Computed properties of V2NbGe2 (P4/mbm)

V2NbGe2 was derived from Ti2NbGe2 (P4/mbm) by replacing Ti by V.

The geometry is from r2SCAN (our DFT code, 500 eV cutoff) under symmetry constraints. Values from the hybrid HSE06 (our DFT code), PBEsol (our DFT code) and the machine-learned potential MACE-MPA-0 follow a separate relaxation.

Computing times, on virtual CPUs of a shared AMD EPYC server
Method | k-points | One run
r2SCAN (our DFT code) | 4×4×9 | 36 s on 1 CPU
PBEsol (our DFT code) | 4×4×9 | 20 s on 1 CPU
r2SCAN+SOC (our DFT code) | 4×4×9 | 83 s on 1 CPU
HLE17 (VASP) | 4×4×9 | not given
HSE06 (our DFT code) | 4×4×9 | 51 s on 4 CPUs
MACE-MPA-0 | n/a | under 1 s on 1 CPU
One run is the wall time to compute the 10-atom cell from scratch, at fixed geometry with those k-points, plus any analysis of its bands, orbitals and charges, which differs between methods.

HSE06 tends to make a metal's bands too wide and its moments too large, so a GGA is often nearer to measurement. The density of states is a broadened average over interpolated bands, and can be 20% or more from the value at the Fermi level itself.

The crystal is tetragonal (P4/mbm). Its primitive cell in JSON:
{"lattice_angstrom": [[6.7277, 0.0, 0.0], [0.0, 6.7277, 0.0], [0.0, 0.0, 3.2885]], "species": ["V", "V", "V", "V", "Ge", "Ge", "Ge", "Ge", "Nb", "Nb"], "fractional": [[0.1668, 0.6668, 0.0], [0.8332, 0.3332, 0.0], [0.3332, 0.1668, 0.0], [0.6668, 0.8332, 0.0], [0.3672, 0.8672, 0.5], [0.6328, 0.1328, 0.5], [0.1328, 0.3672, 0.5], [0.8672, 0.6328, 0.5], [0.0, 0.0, 0.5], [0.5, 0.5, 0.5]]}

Method | Formation energy (eV/atom) | Volume per atom (Å³) | Bulk modulus (GPa) | Density of states at E_F (states/eV per atom)
r2SCAN | −0.305 | 14.88 | n/a | 0.80
HSE06 | −0.362 | 14.67 | n/a | 0.51
PBEsol | −0.334 | 14.60 | n/a | 0.90
MACE-MPA-0 | −0.308 | 14.97 | 185 | n/a

It has no band gap in r2SCAN, and the states at the Fermi level are mainly V d and Nb d. It has none in HSE06 either.

At 0 K, MACE-MPA-0 finds no imaginary vibration in a supercell of 20 atoms.